Relaxed structures: W2MoS3Se3

Sheets with different numbers of layers were taken from layered W2MoS3Se3, stacked as in the bulk. Each sheet stands free in vacuum, and its atoms and in-plane lattice relaxed.

W2MoS3Se3 (Cm), relaxed in PBE+D3(BJ) (VASP):
{"group": "Cm", "cell": {"a": 15.452, "b": 3.219, "c": 7.294, "beta": 112.47}, "sites": [["Mo", "2a", 0.0011, 0, 0.0014], ["S", "2a", 0.0009, 0.5, 0.7559], ["S", "2a", 0.0554, 0, 0.3574], ["S", "2a", 0.1672, 0, 0.0816], ["Se", "2a", 0.2144, 0.5, 0.7007], ["Se", "2a", 0.3402, 0.5, 0.4078], ["Se", "2a", 0.3836, 0, 0.0423], ["W", "2a", 0.1651, 0.5, 0.3263], ["W", "2a", 0.3347, 0, 0.67]]}

A sheet of W2MoS3Se3 (Cm), 1 layer, relaxed in PBE+D3(BJ) (VASP):
9
Lattice="8.5109 -0.0006 0 -0.6093 3.1628 0 0 0 16.4141" pbc="T T F"
Se 3.641 0.701 6.485
S 6.104 2.816 6.621
S 0.588 1.753 6.673
W 5.512 1.062 8.172
W 2.404 2.103 8.199
Mo 7.887 3.159 8.204
S 6.073 2.81 9.735
Se 3.675 0.708 9.888
Se 0.582 1.752 9.93

A sheet of W2MoS3Se3 (Cm), 2 layers, relaxed in PBE+D3(BJ) (VASP):
18
Lattice="8.5099 -0.0003 0 -0.6091 3.1618 0 0 0 22.6467" pbc="T T F"
Se 3.647 0.703 6.47
S 6.102 2.815 6.611
S 0.588 1.753 6.658
W 5.513 1.062 8.164
W 2.408 2.103 8.181
Mo 7.885 3.159 8.19
S 6.072 2.809 9.728
Se 3.673 0.708 9.874
Se 0.589 1.753 9.904
Se 7.809 3.144 12.745
S 5.382 1.037 12.915
S 2.378 2.098 12.866
W 1.786 0.344 14.416
Mo 4.164 2.442 14.444
W 7.188 1.385 14.454
S 2.351 2.092 15.976
Se 7.854 3.153 16.14
Se 5.362 1.033 16.174
